Computed properties of V6AgNi (Pm-3)

This crystal was modelled from V6PtNi (Pm-3) by replacing Pt by Ag.

r2SCAN: meta-GGA DFT, gave the structure
HSE06: hybrid DFT, relaxed for itself
PBEsol: plane-wave DFT, relaxed for itself
PET-OMat-S: machine-learned potential, relaxed for itself

Computing times, on virtual CPUs of a shared AMD EPYC server
Method | k-points | One run
r2SCAN | 8×8×8 | 41 s on 1 CPU
PBEsol | 8×8×8 | 34 s on 1 CPU
r2SCAN+SOC | 8×8×8 | 79 s on 1 CPU
HSE12 | 7×7×7 | 41 s on 6 CPUs
HSE06 | 7×7×7 | 41 s on 6 CPUs
PET-OMat-S | n/a | under 1 s on 1 CPU
One run is the wall time to compute the 8-atom cell from scratch, at fixed geometry with those k-points, plus any analysis of its bands, orbitals and charges, which differs between methods.

The properties listed below are for a state with no moment on Ni. HSE06 tends to make a metal's bands too wide and its moments too large, so a GGA is often nearer to measurement. The density of states is a broadened average over interpolated bands, and can be 20% or more from the value at the Fermi level itself.

The crystal is cubic (Pm-3). Its primitive cell in POSCAR format:
V6AgNi
1.0
4.7414 0 0
0 4.7414 0
0 0 4.7414
V Ni Ag
6 1 1
Direct
0.2398 0 0.5
0.7602 0 0.5
0.5 0.2398 0
0.5 0.7602 0
0 0.5 0.2398
0 0.5 0.7602
0 0 0
0.5 0.5 0.5

Property | r2SCAN | HSE06 | PBEsol | PET-OMat-S
Formation energy (eV/atom) | 0.089 | 0.142 | 0.058 | 0.078
Volume per atom (Å³) | 13.32 | 13.19 | 13.07 | 13.60
Bulk modulus (GPa) | n/a | n/a | 201 | 173
Density of states at E_F (states/eV per atom) | 1.50 | 1.00 | 1.52 | n/a
Shear modulus (GPa) | n/a | n/a | 84 | 71
Debye temperature from elasticity (K) | n/a | n/a | 473 | 438
Highest phonon at Γ (cm⁻¹) | n/a | 295 | 300 | 297

It has no band gap in r2SCAN, and the states at the Fermi level are mainly V d. It has none in HSE12 or HSE06 either.

At 0 K, r2SCAN finds no imaginary vibration in a supercell of 216 atoms, though HSE06 finds it unstable, with imaginary vibration at the zone centre (down to 57i cm⁻¹). In r2SCAN it is unstable against its elements.